Relaxed structures: HfSeTe

A second layer was laid on a sheet of HfSeTe, in different stackings. The atoms and the in-plane lattice relaxed, and the threefold axis kept the layers from sliding.

A sheet of HfSeTe, two layers, turned 180°, Te over Se, relaxed in PBE+D3(BJ) (GPAW):
6
Lattice="3.8062 0 0 -1.9031 3.2962 0 0 0 23.425" pbc="T T F"
Te 0 2.197 6.511
Hf 1.903 1.099 8.387
Se 0 0 9.886
Te 0 0 13.541
Hf 1.903 1.099 15.411
Se 0 2.197 16.917
